Relaxed structures: W2RuIrO8

One point defect at a time was put into W2RuIrO8: O vacancy (site 1 of 4); Ru-on-W antisite (site 2 of 2); Ir-on-W antisite (site 2 of 2). The perfect cell has 24 atoms. Its lattice was held, and the atoms relaxed.

W2RuIrO8 (Cmm2), relaxed in PBEsol (VASP):
{"group": "Cmm2", "cell": {"a": 6.771, "b": 6.771, "c": 5.693}, "sites": [["Ir", "2a", 0, 0, 0.9925], ["O", "4d", 0.2057, 0, 0.2597], ["O", "4d", 0.2138, 0, 0.7381], ["O", "4e", 0, 0.2872, 0.0101], ["O", "4e", 0, 0.2957, 0.4904], ["Ru", "2b", 0, 0.5, 0.7628], ["W", "2a", 0, 0, 0.5178], ["W", "2b", 0, 0.5, 0.2304]]}

A neutral O vacancy (site 1 of 4) in W2RuIrO8 (Cmm2), 24-atom cell, relaxed in PBEsol (VASP):
23
Lattice="0 6.7714 0 -6.7712 0 0 3.3856 -3.3857 5.6927" pbc="T T T"
Ir 0 -0.008 0.047
Ir -3.386 2.931 0.078
Ru -3.386 0.229 1.255
Ru 0 3.347 1.353
O -5.323 0.12 1.483
O -1.448 0.12 1.483
O -4.839 3.28 1.473
O -1.932 3.28 1.473
W 0 0.045 2.745
W -3.386 3.424 2.695
O 0 4.79 2.84
O -3.386 -1.4 2.855
O -3.386 1.391 2.966
O 0 2.021 2.977
O -1.366 -0.123 4.238
O 1.366 -0.123 4.238
O -2.002 3.465 4.23
O 2.002 3.465 4.23
W -3.386 -0.027 4.368
W 0 3.519 4.425
O -3.386 -1.462 5.64
O -3.386 1.405 5.631
O 0 2.109 5.646

A neutral Ru-on-W antisite (site 2 of 2) in W2RuIrO8 (Cmm2), 24-atom cell, relaxed in PBEsol (VASP):
24
Lattice="0 6.7714 0 -6.7712 0 0 3.3856 -3.3857 5.6927" pbc="T T T"
Ir -3.386 3.386 0.05
Ru -3.386 0 1.349
O -5.387 0 1.419
O -1.384 0 1.419
Ru 0 3.386 1.359
O -4.827 3.386 1.49
O -1.944 3.386 1.49
W -3.386 3.386 2.757
O -3.386 -1.38 2.896
Ru 0 0 2.854
O -3.386 1.38 2.896
O 0 2.055 2.92
O 0 4.717 2.92
O -1.975 3.386 4.183
O 1.975 3.386 4.183
O -1.441 0 4.281
O 1.441 0 4.281
W -3.386 0 4.407
W 0 3.386 4.356
O 0 -1.95 5.629
O -3.386 -1.447 5.631
O -3.386 1.447 5.631
O 0 1.95 5.629
Ir -3.386 3.386 5.667

A neutral Ir-on-W antisite (site 2 of 2) in W2RuIrO8 (Cmm2), 24-atom cell, relaxed in PBEsol (VASP):
24
Lattice="0 6.7714 0 -6.7712 0 0 3.3856 -3.3857 5.6927" pbc="T T T"
Ir -3.386 3.386 0.077
Ru -3.386 0 1.343
O -5.399 0 1.391
O -1.372 0 1.391
Ru 0 3.386 1.356
O -4.832 3.386 1.502
O -1.939 3.386 1.502
W -3.386 3.386 2.764
O -3.386 -1.376 2.895
Ir 0 0 2.858
O -3.386 1.376 2.895
O 0 2.049 2.918
O 0 4.722 2.918
O -1.966 3.386 4.175
O 1.966 3.386 4.175
O -1.427 0 4.307
O 1.427 0 4.307
W -3.386 0 4.396
W 0 3.386 4.371
O 0 -1.947 5.639
O -3.386 -1.447 5.619
O -3.386 1.447 5.619
O 0 1.947 5.639
Ir -3.386 3.386 5.641
